Computed properties of CaPt4Ag (F-43m)

The starting structure is a calculated one from the Alexandria database (agm003202312).

How was it computed?
r2SCAN: meta-GGA DFT (our DFT code), gave the structure
PBEsol: plane-wave DFT (our DFT code), relaxed for itself

Computing times, on virtual CPUs of a shared AMD EPYC server
Method | k-points | One run
r2SCAN (our DFT code) | 9×9×9 | 32 s on 1 CPU
PBEsol (our DFT code) | 9×9×9 | 26 s on 1 CPU
SCAN (GPAW) | 9×9×9 | not given
MS-B86bl (VASP) | 9×9×9 | not given
HSE06 (our DFT code) | 7×7×7 | 54 s on 6 CPUs
N12-SX (VASP) | 8×8×8 | not given
One run is the wall time to compute the 6-atom cell from scratch, at fixed geometry with those k-points, plus any analysis of its bands, orbitals and charges, which differs between methods. N12-SX (VASP) takes its exact exchange from every second k-point along each axis.

The plasma energy is the unscreened one, from the bands' slopes on the Fermi surface, which was sampled on a fine grid of its own, and not on the k-mesh. It is not the plasmon's energy, which is shifted by transitions between bands. Among metals that have been measured, Drude fits to optical data mostly come within 10% of such values for simple and noble metals. They are up to about 40% lower for transition metals and their compounds, and lower still for strongly correlated ones. Spin-orbit coupling can matter with Pt: in tests on metals with 5d elements, it lowered the plasma energy by 5% typically and 17% at most. The resistivity is only the part that phonons cause in a perfect, ordered crystal, by the Boltzmann equation with harmonic phonons and no thermal expansion. In tests, half of 74 compounds measured 1.1 to 2 times r2SCAN's value, or 1.2 to 2.1 times PBEsol's, in part from their defects. A quarter measured more, carbides often several times as much, and a few about a third less than was computed. Spin-orbit coupling is left out, and can matter with Pt: in tests with Ta, W, Re, Ir and Pt, leaving it out put the resistivity 4 to 36% low.

Where are the atoms?
The crystal is cubic (F-43m). Its primitive cell in POSCAR format:
CaPt4Ag
1.0
0 3.7685 3.7685
3.7685 0 3.7685
3.7685 3.7685 0
Ca Ag Pt
1 1 4
Direct
0 0 0
0.75 0.75 0.75
0.3752 0.8745 0.3752
0.3752 0.3752 0.8745
0.3752 0.3752 0.3752
0.8745 0.3752 0.3752

What does the calculation predict?
Property | Method and value
Formation energy (eV/atom) | r2SCAN gives −0.596, PBEsol gives −0.495
Volume per atom (Å³) | r2SCAN gives 17.84, PBEsol gives 17.47
Resistivity from phonons at 300 K (mean over directions), in μΩ cm | r2SCAN gives 25.2, PBEsol gives 27.8
Drude plasma energy (mean over directions), in eV | r2SCAN gives 4.65, PBEsol gives 4.43

It has no band gap in r2SCAN, and the states at the Fermi level are mainly Pt d. It has none in HSE06 or N12-SX either.

What is known of its stability?
At 0 K, r2SCAN finds no imaginary vibration in a supercell of 48 atoms.